Relaxed structures: PbCdTe2

The Cd and Pb atoms of PbCdTe2 were arranged in different patterns on the sites that they share. All patterns used one cell of 16 atoms with 8 of these sites, and the atoms and the lattice relaxed.

PbCdTe2 (Fd-3m), relaxed in PBEsol (VASP):
{"group": "Fd-3m", "origin": 2, "cell": {"a": 12.44}, "sites": [["Cd", "16c", 0, 0, 0], ["Pb", "16d", 0, 0, 0.5], ["Te", "32e", 0.0075, 0.0075, 0.2425]]}
